Crystal record: Ni3Ge2Si3As6 (I-43m)

The starting structure is that of Ag3Ge5P6 (I-43m), with Ag replaced by Ni, the Ge on one of its sites replaced by Si, and P replaced by As.

Method
VASP relaxed the atoms and the lattice in PBE, with PBE PAW potentials (Si, Ni_pv, Ge_d, As), a 520 eV cutoff, Gaussian smearing of 0.1 eV and 4×4×4 k-points along the computed cell's own vectors. The spins are collinear and spin–orbit coupling is left out, so no moment has an orbital part. An atom's moment is the part within a sphere round it, so the atoms' moments needn't add up to the cell's.

Computing times, on virtual CPUs of a shared Intel Xeon server
Method | k-points | Work | Runs | Total CPU time
PBE (VASP) | 4×4×4 | 1 cell of 28 atoms, relaxed | 5 | 5.2 h
A total includes any relaxation, mostly from another method's geometry, and further runs for band edges, spin states, other properties or references, whose cells and meshes can differ.

The PBE formation energy is against the pure elements, each relaxed by the same method, and has no fitted corrections. In a test on known compounds, such values lay typically 0.05 eV per atom from measured enthalpies, and over 0.18 in one case of ten. It doesn't show whether the crystal is stable against other compounds.

Structure
The crystal is cubic (I-43m). Its 28-atom cell in extended XYZ format, in Å:
28
Lattice="-5.0277 5.0277 5.0277 5.0277 -5.0277 5.0277 5.0277 5.0277 -5.0277" pbc="T T T"
Si 5.028 2.514 0
Si 5.028 0 2.514
Si 0 5.028 2.514
Si 2.514 5.028 0
Si 2.514 0 5.028
Si 0 2.514 5.028
Ni 1.837 0 0
Ni 0 0 1.837
Ni 0 0 8.218
Ni 0 1.837 0
Ni 0 8.218 0
Ni 8.218 0 0
Ge -1.85 1.85 1.85
Ge 3.178 3.178 3.178
Ge 1.85 1.85 -1.85
Ge 1.85 -1.85 1.85
As 1.249 -1.249 6.581
As 3.779 -1.554 3.779
As 6.581 1.249 -1.249
As 3.474 1.249 1.249
As -1.249 6.581 1.249
As 1.249 6.581 -1.249
As -1.554 3.779 3.779
As 1.249 1.249 3.474
As 3.779 3.779 -1.554
As -1.249 1.249 6.581
As 6.581 -1.249 1.249
As 1.249 3.474 1.249

Spin moments in μB, in the same order of atoms:
PBE: 0.00 0.00 0.00 0.00 0.00 0.00 0.00 0.00 0.00 0.00 0.00 0.00 0.00 0.00 0.00 0.00 0.00 0.00 0.00 0.00 0.00 0.00 0.00 0.00 0.00 0.00 0.00 0.00

Results
Property | Method and value
Net spin moment of the 28-atom cell | PBE gives 0.00 μB
Formation energy | PBE gives 0.002 eV/atom
Volume | PBE gives 18.16 Å³ per atom

In PBE the state given has no atom with a moment of 0.1 μB or more, and no gap or one of under 0.1 eV. Its spins started with sizes of 1.5 μB on Ni. The crystal was first relaxed from a start with parallel spins, and two other patterns of signs were then tried at that geometry. Both ended with much the same moments as the first. An order that wasn't tried may lie lower. The relaxation kept the symmetry of the atoms and their starting spins. Any distortions of under 0.02 Å were then averaged out.